Relaxed structures: Ba3NAs

The amount of Te in Ba3NAs was varied, by putting it in place of one As atom in cells of 40 and 20 atoms. In each cell the atoms and the lattice relaxed.

Ba3NAs (Pm-3m), relaxed in LDA (GPAW):
{"group": "Pm-3m", "cell": {"a": 5.325}, "sites": [["As", "1a", 0, 0, 0], ["Ba", "3c", 0, 0.5, 0.5], ["N", "1b", 0.5, 0.5, 0.5]]}

Ba3NAs (Pm-3m), relaxed in AM05 (SIESTA):
{"group": "Pm-3m", "cell": {"a": 5.391}, "sites": [["As", "1a", 0, 0, 0], ["Ba", "3c", 0, 0.5, 0.5], ["N", "1b", 0.5, 0.5, 0.5]]}

Te substituting for As in Ba3NAs (Pm-3m), 12.5% Te, relaxed in r2SCAN (VASP):
{"group": "Pm-3m", "cell": {"a": 10.838}, "sites": [["As", "1b", 0.5, 0.5, 0.5], ["As", "3c", 0, 0.5, 0.5], ["As", "3d", 0, 0, 0.5], ["Ba", "12i", 0, 0.256, 0.256], ["Ba", "12j", 0.2507, 0.2507, 0.5], ["N", "8g", 0.2493, 0.2493, 0.2493], ["Te", "1a", 0, 0, 0]]}

Te substituting for As in Ba3NAs (Pm-3m), 12.5% Te, relaxed in PBEsol (VASP):
{"group": "Pm-3m", "cell": {"a": 10.7}, "sites": [["As", "1b", 0.5, 0.5, 0.5], ["As", "3c", 0, 0.5, 0.5], ["As", "3d", 0, 0, 0.5], ["Ba", "12i", 0, 0.2562, 0.2562], ["Ba", "12j", 0.251, 0.251, 0.5], ["N", "8g", 0.249, 0.249, 0.249], ["Te", "1a", 0, 0, 0]]}

Te substituting for As in Ba3NAs (Pm-3m), 12.5% Te, relaxed in AM05 (SIESTA):
{"group": "Pm-3m", "cell": {"a": 10.807}, "sites": [["As", "1b", 0.5, 0.5, 0.5], ["As", "3c", 0, 0.5, 0.5], ["As", "3d", 0, 0, 0.5], ["Ba", "12i", 0, 0.2564, 0.2564], ["Ba", "12j", 0.2512, 0.2512, 0.5], ["N", "8g", 0.2491, 0.2491, 0.2491], ["Te", "1a", 0, 0, 0]]}

Te substituting for As in Ba3NAs (Pm-3m), 25% Te, relaxed in r2SCAN (VASP):
{"group": "Im-3m", "cell": {"a": 10.851}, "sites": [["As", "6b", 0, 0, 0.5], ["Ba", "24h", 0, 0.2555, 0.2555], ["N", "8c", 0.25, 0.25, 0.25], ["Te", "2a", 0, 0, 0]]}

Te substituting for As in Ba3NAs (Pm-3m), 25% Te, relaxed in PBEsol (VASP):
{"group": "Im-3m", "cell": {"a": 10.715}, "sites": [["As", "6b", 0, 0, 0.5], ["Ba", "24h", 0, 0.2555, 0.2555], ["N", "8c", 0.25, 0.25, 0.25], ["Te", "2a", 0, 0, 0]]}

Te substituting for As in Ba3NAs (Pm-3m), 25% Te, relaxed in LDA (GPAW):
{"group": "Im-3m", "cell": {"a": 10.674}, "sites": [["As", "6b", 0, 0, 0.5], ["Ba", "24h", 0, 0.2554, 0.2554], ["N", "8c", 0.25, 0.25, 0.25], ["Te", "2a", 0, 0, 0]]}

Te substituting for As in Ba3NAs (Pm-3m), 25% Te, relaxed in AM05 (SIESTA):
{"group": "Im-3m", "cell": {"a": 10.811}, "sites": [["As", "6b", 0, 0, 0.5], ["Ba", "24h", 0, 0.2553, 0.2553], ["N", "8c", 0.25, 0.25, 0.25], ["Te", "2a", 0, 0, 0]]}
